Relaxed structures from a DFT study of Zr on Ga's site in Ga2O3 (R-3c)

They can include metastable forms, forms that only their symmetry keeps from distorting, and reference structures, such as a clean host or a free molecule. Many lattices were held, and may come from another functional.

A supercell with the defect (31 Ga, 48 O and 1 Zr atoms, charge +1), relaxed in r2SCAN:
80
Lattice="-4.9964 -8.6539 0 -9.9927 0 0 -4.9964 -2.8846 -8.9768" pbc="T T T"
Ga -14.989 -8.653 -8.676
Ga -10.014 -8.598 -8.722
Ga -7.532 -4.372 -8.722
Ga -12.431 -4.336 -8.723
O -8.979 -10 -7.884
O -9.235 -7.067 -7.861
O -11.497 -5.777 -7.863
O -14.16 -4.532 -7.883
O -9.246 -4.46 -7.861
O -6.838 -2.772 -7.883
O -14.02 -10.09 -7.844
O -16.717 -8.771 -7.844
O -11.734 -8.798 -7.845
O -14.23 -7.095 -7.844
O -6.496 -5.761 -7.846
O -11.748 -2.742 -7.845
Zr -4.996 -2.887 -7.091
Ga -12.479 -7.206 -7.031
Ga -7.505 -7.203 -7.031
Ga -9.994 -2.897 -7.031
Ga -17.415 -10.054 -6.41
Ga -12.563 -10.055 -6.41
Ga -14.988 -5.854 -6.409
Ga -9.993 -5.769 -6.433
O -15.714 -10.229 -5.594
O -10.798 -10.217 -5.578
O -13.265 -8.497 -5.595
O -8.263 -8.528 -5.61
O -15.989 -7.24 -5.593
O -10.979 -7.211 -5.613
O -13.245 -5.892 -5.609
O -8.249 -5.904 -5.614
O -10.75 -4.195 -5.614
O -5.74 -4.245 -5.58
O -8.471 -2.892 -5.609
O -13.441 -2.849 -5.579
Ga -14.989 -8.654 -4.752
Ga -10 -8.642 -4.772
Ga -12.477 -4.327 -4.772
Ga -7.501 -4.34 -4.772
Ga -12.49 -7.203 -4.187
Ga -7.502 -7.214 -4.187
Ga -9.986 -2.889 -4.187
Ga -4.996 -2.884 -4.12
O -6.511 -8.654 -3.359
O -11.513 -8.647 -3.356
O -14.23 -7.339 -3.358
O -9.239 -7.339 -3.368
O -11.731 -5.633 -3.368
O -6.741 -5.645 -3.355
O -9.008 -4.331 -3.369
O -4.008 -4.327 -3.368
O -11.723 -3.011 -3.354
O -6.739 -3.018 -3.367
O -9.236 -1.31 -3.358
O -4.24 -1.305 -3.367
Ga -9.993 -5.769 -2.541
Ga -4.995 -5.774 -2.55
Ga -7.5 -1.441 -2.55
Ga -2.494 -1.438 -2.549
Ga -9.995 -8.648 -1.954
Ga -12.483 -4.328 -1.953
Ga -7.499 -4.333 -1.953
Ga -14.988 -8.654 -1.948
O -13.252 -8.775 -1.101
O -8.259 -8.792 -1.138
O -10.743 -7.08 -1.121
O -5.761 -7.093 -1.101
O -13.475 -5.76 -1.137
O -8.484 -5.764 -1.12
O -10.751 -4.467 -1.121
O -5.754 -4.453 -1.133
O -8.245 -2.759 -1.14
O -3.261 -2.76 -1.132
O -10.963 -1.442 -1.098
O -5.973 -1.445 -1.132
Ga -12.474 -7.186 -0.314
Ga -7.526 -7.21 -0.314
Ga -9.979 -2.913 -0.314
Ga -4.996 -2.885 -0.296

A supercell with the defect (63 Ga, 96 O and 1 Zr atoms, charge +1), relaxed in r2SCAN:
160
Lattice="9.9927 -5.7693 -4.4884 0 11.5386 -4.4884 9.9927 5.7693 4.4884" pbc="T T T"
Zr 9.992 5.769 -7.089
Ga 9.993 2.804 -6.415
Ga 7.425 7.251 -6.415
Ga 12.56 7.252 -6.415
O 8.996 1.418 -5.601
O 6.74 2.754 -5.61
O 11.734 2.764 -5.613
O 9.247 4.413 -5.578
O 14.23 4.461 -5.61
O 6.519 5.763 -5.613
O 11.54 5.802 -5.578
O 4.244 7.078 -5.613
O 9.19 7.093 -5.578
O 14.259 7.082 -5.601
O 6.722 8.808 -5.601
O 11.724 8.78 -5.613
O 9.007 10.093 -5.61
Ga 10.001 0.004 -4.773
Ga 7.485 4.315 -4.761
Ga 12.506 4.325 -4.761
Ga 4.996 8.645 -4.773
Ga 9.987 8.668 -4.761
Ga 14.981 8.659 -4.773
Ga 9.969 -2.827 -4.24
Ga 7.488 1.436 -4.185
Ga 12.493 1.442 -4.194
Ga 4.995 5.768 -4.194
Ga 14.998 5.767 -4.185
Ga 17.449 10.047 -4.24
Ga 2.56 10.088 -4.24
Ga 7.492 10.105 -4.185
Ga 12.49 10.098 -4.194
Ga 9.993 5.769 -4.112
O 11.006 -4.23 -3.397
O 8.25 -3.031 -3.358
O 5.756 -1.309 -3.365
O 10.749 -1.301 -3.37
O 8.479 -0.002 -3.363
O 13.473 0.001 -3.37
O 5.75 1.314 -3.366
O 10.751 1.318 -3.369
O 8.248 3.009 -3.358
O 13.247 3.015 -3.365
O 5.98 4.329 -3.365
O 10.98 4.324 -3.36
O 15.973 4.322 -3.366
O 3.257 5.639 -3.37
O 8.248 5.637 -3.36
O 13.256 5.638 -3.358
O 18.242 5.639 -3.365
O 5.758 7.338 -3.369
O 10.75 7.347 -3.36
O 15.748 7.344 -3.363
O 3.492 8.649 -3.37
O 8.474 8.661 -3.358
O 13.469 8.652 -3.369
O 18.485 8.66 -3.358
O 0.827 9.892 -3.398
O 5.752 9.966 -3.363
O 10.751 9.965 -3.365
O 15.737 9.959 -3.37
O 18.146 11.646 -3.398
O 3.243 11.679 -3.358
O 8.256 11.671 -3.366
O 13.248 11.668 -3.37
O 5.981 12.978 -3.365
Ga 7.496 -1.435 -2.539
Ga 12.487 -1.434 -2.544
Ga 4.994 2.888 -2.542
Ga 9.99 2.879 -2.533
Ga 14.987 2.881 -2.542
Ga 2.507 7.21 -2.544
Ga 7.491 7.216 -2.533
Ga 12.497 7.212 -2.533
Ga 17.48 7.209 -2.539
Ga 5.002 11.534 -2.539
Ga 9.997 11.538 -2.541
Ga 14.983 11.531 -2.544
Ga 5.004 0.002 -1.956
Ga 14.979 -0.002 -1.959
Ga 2.501 4.336 -1.959
Ga 17.481 4.332 -1.956
Ga 7.493 12.973 -1.956
Ga 12.497 12.974 -1.959
Ga 9.989 0.001 -1.943
Ga 7.492 4.324 -1.936
Ga 12.494 4.326 -1.935
Ga 4.998 8.656 -1.943
Ga 9.991 8.657 -1.936
Ga 14.99 8.651 -1.943
O 4.022 -1.444 -1.128
O 14 -1.446 -1.124
O 1.735 -0.117 -1.105
O 6.738 -0.127 -1.121
O 11.731 -0.133 -1.125
O 16.721 -0.138 -1.14
O 4.248 1.574 -1.125
O 9.235 1.572 -1.12
O 14.231 1.571 -1.126
O 19.219 1.561 -1.105
O 1.513 2.895 -1.139
O 6.512 2.884 -1.119
O 11.507 2.885 -1.121
O 16.498 2.892 -1.125
O 4.238 4.198 -1.126
O 9.236 4.197 -1.122
O 14.231 4.198 -1.119
O 19.225 4.205 -1.128
O 1.74 5.906 -1.124
O 6.737 5.9 -1.122
O 11.732 5.9 -1.122
O 16.726 5.899 -1.121
O 4.012 7.215 -1.125
O 9.01 7.211 -1.122
O 14.005 7.212 -1.12
O 6.736 8.523 -1.12
O 11.733 8.523 -1.121
O 9.234 10.226 -1.119
O 14.235 10.226 -1.125
O 6.513 11.535 -1.121
O 11.509 11.539 -1.126
O 9.231 12.842 -1.125
O 6.731 14.547 -1.128
O 11.743 14.55 -1.14
O 9.023 15.864 -1.105
Ga 7.496 1.442 -0.297
Ga 12.49 1.44 -0.302
Ga 17.452 1.446 -0.319
Ga 2.519 1.471 -0.319
Ga 4.995 5.77 -0.302
Ga 9.993 5.769 -0.3
Ga 14.989 5.771 -0.297
Ga 7.493 10.095 -0.297
Ga 12.492 10.097 -0.302
Ga 10.007 14.39 -0.319
Ga 5.011 2.889 0.294
Ga 9.994 2.881 0.296
Ga 14.978 2.895 0.294
Ga 7.491 7.212 0.296
Ga 12.493 7.214 0.296
Ga 9.989 11.524 0.294
O 10.976 1.44 1.118
O 15.955 1.454 1.127
O 3.275 2.763 1.127
O 8.254 2.757 1.125
O 13.246 2.754 1.116
O 5.755 4.46 1.116
O 10.748 4.458 1.122
O 8.48 5.771 1.122
O 13.471 5.77 1.125
O 5.752 7.082 1.118
O 10.75 7.079 1.122
O 8.253 8.781 1.125
O 13.25 8.786 1.118
O 10.977 10.094 1.116
O 10.748 13.091 1.127
Ga 7.493 4.331 1.93
Ga 12.488 4.324 1.93
Ga 9.996 8.653 1.93
Ga 9.993 5.769 2.522

A supercell with the defect (31 Ga, 48 O and 1 Zr atoms, charge +1), relaxed in HSE06:
80
Lattice="-4.9859 -8.6358 0 -9.9717 0 0 -4.9859 -2.8786 -8.9693" pbc="T T T"
Ga -14.958 -8.635 -8.666
Ga -9.993 -8.581 -8.712
Ga -7.516 -4.363 -8.712
Ga -12.406 -4.327 -8.713
O -8.966 -9.985 -7.882
O -9.215 -7.055 -7.856
O -11.476 -5.764 -7.858
O -14.133 -4.515 -7.882
O -9.225 -4.449 -7.856
O -6.816 -2.768 -7.881
O -13.993 -10.07 -7.838
O -16.682 -8.751 -7.838
O -11.709 -8.777 -7.84
O -14.199 -7.081 -7.838
O -6.485 -5.75 -7.841
O -11.721 -2.739 -7.84
Zr -4.986 -2.881 -7.072
Ga -12.452 -7.19 -7.031
Ga -7.491 -7.188 -7.031
Ga -9.973 -2.892 -7.031
Ga -17.377 -10.032 -6.404
Ga -12.539 -10.033 -6.404
Ga -14.958 -5.845 -6.403
Ga -9.972 -5.757 -6.425
O -15.683 -10.206 -5.591
O -10.776 -10.193 -5.578
O -13.239 -8.482 -5.59
O -8.247 -8.514 -5.607
O -15.953 -7.225 -5.59
O -10.954 -7.196 -5.609
O -13.22 -5.877 -5.606
O -8.234 -5.89 -5.61
O -10.729 -4.189 -5.61
O -5.731 -4.237 -5.58
O -8.45 -2.886 -5.606
O -13.412 -2.844 -5.578
Ga -14.958 -8.637 -4.753
Ga -9.979 -8.623 -4.774
Ga -12.451 -4.32 -4.773
Ga -7.487 -4.33 -4.773
Ga -12.464 -7.189 -4.181
Ga -7.486 -7.199 -4.181
Ga -9.967 -2.883 -4.181
Ga -4.986 -2.878 -4.104
O -11.49 -8.63 -3.355
O -6.5 -8.635 -3.358
O -14.2 -7.322 -3.357
O -9.218 -7.322 -3.367
O -11.706 -5.624 -3.367
O -6.725 -5.634 -3.355
O -8.992 -4.322 -3.368
O -4.003 -4.318 -3.366
O -11.699 -3.004 -3.354
O -6.724 -3.009 -3.366
O -9.216 -1.31 -3.357
O -4.23 -1.306 -3.365
Ga -4.984 -5.763 -2.553
Ga -7.486 -1.438 -2.553
Ga -2.488 -1.434 -2.552
Ga -9.972 -5.757 -2.544
Ga -14.958 -8.636 -1.943
Ga -9.976 -8.629 -1.948
Ga -12.457 -4.318 -1.948
Ga -7.483 -4.325 -1.948
O -13.225 -8.756 -1.105
O -8.244 -8.772 -1.14
O -10.724 -7.067 -1.121
O -5.751 -7.079 -1.104
O -8.464 -5.754 -1.12
O -13.445 -5.748 -1.139
O -10.729 -4.455 -1.121
O -5.743 -4.443 -1.132
O -8.228 -2.757 -1.141
O -3.255 -2.756 -1.131
O -10.94 -1.44 -1.102
O -5.96 -1.443 -1.131
Ga -12.451 -7.172 -0.32
Ga -7.508 -7.197 -0.32
Ga -9.958 -2.904 -0.32
Ga -4.986 -2.88 -0.3

A supercell with the defect (31 Ga, 48 O and 1 Zr atoms, charge +1), relaxed in PBEsol:
80
Lattice="-5.0039 -8.667 0 -10.0078 0 0 -5.0039 -2.889 -8.9679" pbc="T T T"
Ga -15.012 -8.667 -8.66
Ga -10.03 -8.613 -8.706
Ga -7.543 -4.378 -8.706
Ga -12.451 -4.342 -8.708
O -8.996 -10.02 -7.877
O -9.251 -7.076 -7.854
O -11.513 -5.785 -7.857
O -14.184 -4.535 -7.876
O -9.26 -4.468 -7.854
O -6.843 -2.775 -7.876
O -14.038 -10.106 -7.839
O -16.745 -8.787 -7.838
O -11.754 -8.812 -7.839
O -14.254 -7.101 -7.838
O -6.504 -5.771 -7.84
O -11.767 -2.743 -7.839
Zr -5.004 -2.892 -7.083
Ga -12.499 -7.216 -7.034
Ga -7.517 -7.215 -7.035
Ga -10.008 -2.901 -7.034
Ga -17.443 -10.072 -6.397
Ga -12.579 -10.07 -6.397
Ga -15.013 -5.861 -6.396
Ga -10.008 -5.778 -6.42
O -15.737 -10.247 -5.591
O -10.811 -10.235 -5.575
O -13.285 -8.509 -5.591
O -8.276 -8.542 -5.607
O -16.016 -7.251 -5.589
O -10.998 -7.222 -5.608
O -13.265 -5.902 -5.606
O -8.26 -5.916 -5.61
O -10.767 -4.2 -5.61
O -5.749 -4.248 -5.577
O -13.466 -2.855 -5.575
O -8.484 -2.896 -5.605
Ga -15.012 -8.668 -4.757
Ga -10.016 -8.656 -4.777
Ga -12.497 -4.334 -4.776
Ga -7.513 -4.346 -4.776
Ga -12.509 -7.215 -4.176
Ga -7.513 -7.225 -4.176
Ga -10.002 -2.893 -4.176
Ga -5.004 -2.888 -4.106
O -11.528 -8.66 -3.355
O -6.52 -8.667 -3.358
O -14.253 -7.352 -3.356
O -9.254 -7.351 -3.366
O -6.753 -5.651 -3.354
O -11.751 -5.64 -3.365
O -9.02 -4.338 -3.368
O -4.013 -4.335 -3.367
O -11.742 -3.018 -3.352
O -6.751 -3.024 -3.365
O -9.252 -1.31 -3.356
O -4.247 -1.306 -3.365
Ga -5.004 -5.784 -2.557
Ga -7.512 -1.443 -2.557
Ga -2.497 -1.441 -2.557
Ga -10.008 -5.778 -2.548
Ga -15.011 -8.667 -1.938
Ga -10.01 -8.661 -1.945
Ga -12.503 -4.335 -1.944
Ga -7.511 -4.339 -1.944
O -13.269 -8.79 -1.104
O -8.269 -8.808 -1.138
O -10.759 -7.09 -1.121
O -5.771 -7.102 -1.103
O -13.499 -5.77 -1.137
O -8.5 -5.773 -1.119
O -10.766 -4.477 -1.121
O -5.761 -4.462 -1.134
O -8.258 -2.762 -1.14
O -3.265 -2.763 -1.132
O -10.982 -1.446 -1.1
O -5.985 -1.448 -1.132
Ga -12.493 -7.198 -0.323
Ga -7.537 -7.221 -0.323
Ga -9.995 -2.917 -0.323
Ga -5.004 -2.89 -0.305
